Relaxed structures: CaThBr6

In CaThBr6, every Ca atom was replaced by Mg, Zn, Sr or Cd. Each began in the structure of CaThBr6, and the atoms and the lattice relaxed within its symmetry.

MgThBr6 (C2/m), relaxed in rVV10:
{"group": "C2/m", "cell": {"a": 6.881, "b": 11.632, "c": 6.877, "beta": 108.23}, "sites": [["Br", "4i", 0.2491, 0, 0.7584], ["Br", "8j", 0.2305, 0.1656, 0.2366], ["Mg", "2a", 0, 0, 0], ["Th", "2d", 0, 0.5, 0.5]]}

MgThBr6 (C2/m), relaxed in HSE06+D3(BJ):
{"group": "C2/m", "cell": {"a": 6.77, "b": 11.514, "c": 6.762, "beta": 108.14}, "sites": [["Br", "4i", 0.2485, 0, 0.7581], ["Br", "8j", 0.2305, 0.1642, 0.2364], ["Mg", "2a", 0, 0, 0], ["Th", "2d", 0, 0.5, 0.5]]}

ZnThBr6 (C2/m), relaxed in rVV10:
{"group": "C2/m", "cell": {"a": 6.853, "b": 11.567, "c": 6.844, "beta": 109.17}, "sites": [["Br", "4i", 0.2485, 0.5, 0.2419], ["Br", "8j", 0.2238, 0.1665, 0.2326], ["Th", "2d", 0, 0.5, 0.5], ["Zn", "2a", 0, 0, 0]]}

ZnThBr6 (C2/m), relaxed in HSE06+D3(BJ):
{"group": "C2/m", "cell": {"a": 6.73, "b": 11.468, "c": 6.715, "beta": 108.81}, "sites": [["Br", "4i", 0.25, 0, 0.759], ["Br", "8j", 0.2236, 0.1641, 0.2322], ["Th", "2d", 0, 0.5, 0.5], ["Zn", "2a", 0, 0, 0]]}

SrThBr6 (C2/m), relaxed in rVV10:
{"group": "C2/m", "cell": {"a": 7.376, "b": 11.582, "c": 7.302, "beta": 106.14}, "sites": [["Br", "4i", 0.2348, 0, 0.7189], ["Br", "8j", 0.2222, 0.3281, 0.749], ["Sr", "2a", 0, 0, 0], ["Th", "2d", 0, 0.5, 0.5]]}

SrThBr6 (C2/m), relaxed in HSE06+D3(BJ):
{"group": "C2/m", "cell": {"a": 7.295, "b": 11.48, "c": 7.211, "beta": 106.01}, "sites": [["Br", "4i", 0.2376, 0, 0.7203], ["Br", "8j", 0.2222, 0.3298, 0.7477], ["Sr", "2a", 0, 0, 0], ["Th", "2d", 0, 0.5, 0.5]]}

CdThBr6 (C2/m), relaxed in rVV10:
{"group": "C2/m", "cell": {"a": 6.995, "b": 11.699, "c": 6.999, "beta": 109.43}, "sites": [["Br", "4i", 0.2472, 0.5, 0.2513], ["Br", "8j", 0.2409, 0.1713, 0.2426], ["Cd", "2a", 0, 0, 0], ["Th", "2d", 0, 0.5, 0.5]]}

CdThBr6 (C2/m), relaxed in HSE06+D3(BJ):
{"group": "C2/m", "cell": {"a": 6.882, "b": 11.595, "c": 6.883, "beta": 109.13}, "sites": [["Br", "4i", 0.2478, 0.5, 0.2507], ["Br", "8j", 0.2404, 0.1688, 0.2421], ["Cd", "2a", 0, 0, 0], ["Th", "2d", 0, 0.5, 0.5]]}

SrThBr6 (C2/m), held on the lattice of CaThBr6, relaxed in r2SCAN+D3(BJ):
{"group": "C2/m", "cell": {"a": 7.109, "b": 11.814, "c": 7.1, "beta": 106.96}, "sites": [["Br", "4i", 0.2352, 0, 0.7229], ["Br", "8j", 0.2244, 0.3293, 0.7477], ["Sr", "2a", 0, 0, 0], ["Th", "2d", 0, 0.5, 0.5]]}

SrThBr6 (C2/m), held on the lattice of CaThBr6, relaxed in rVV10:
{"group": "C2/m", "cell": {"a": 7.138, "b": 11.646, "c": 7.128, "beta": 107.23}, "sites": [["Br", "4i", 0.2306, 0, 0.7193], ["Br", "8j", 0.2233, 0.3243, 0.7505], ["Sr", "2a", 0, 0, 0], ["Th", "2d", 0, 0.5, 0.5]]}

SrThBr6 (C2/m), held on the lattice of CaThBr6, relaxed in HSE06+D3(BJ):
{"group": "C2/m", "cell": {"a": 7.055, "b": 11.535, "c": 7.042, "beta": 107.09}, "sites": [["Br", "4i", 0.2333, 0, 0.7211], ["Br", "8j", 0.2233, 0.3259, 0.7491], ["Sr", "2a", 0, 0, 0], ["Th", "2d", 0, 0.5, 0.5]]}
